Relaxed structures: BaZnO2

In BaZnO2, every Ba atom was replaced by Ca or Sr. Each began in the structure of BaZnO2, and the atoms and the lattice relaxed within its symmetry.

CaZnO2 (Cmcm), relaxed in r2SCAN:
{"group": "Cmcm", "cell": {"a": 3.188, "b": 10.914, "c": 5.675}, "sites": [["Ca", "4c", 0, 0.389, 0.75], ["O", "4a", 0, 0, 0], ["O", "4c", 0, 0.2712, 0.25], ["Zn", "4c", 0, 0.1273, 0.75]]}

SrZnO2 (Cmcm), held on the lattice of BaZnO2, relaxed in r2SCAN:
{"group": "Cmcm", "cell": {"a": 3.478, "b": 11.986, "c": 5.945}, "sites": [["O", "4a", 0, 0, 0], ["O", "4c", 0, 0.2984, 0.25], ["Sr", "4c", 0, 0.3784, 0.75], ["Zn", "4c", 0, 0.1129, 0.75]]}
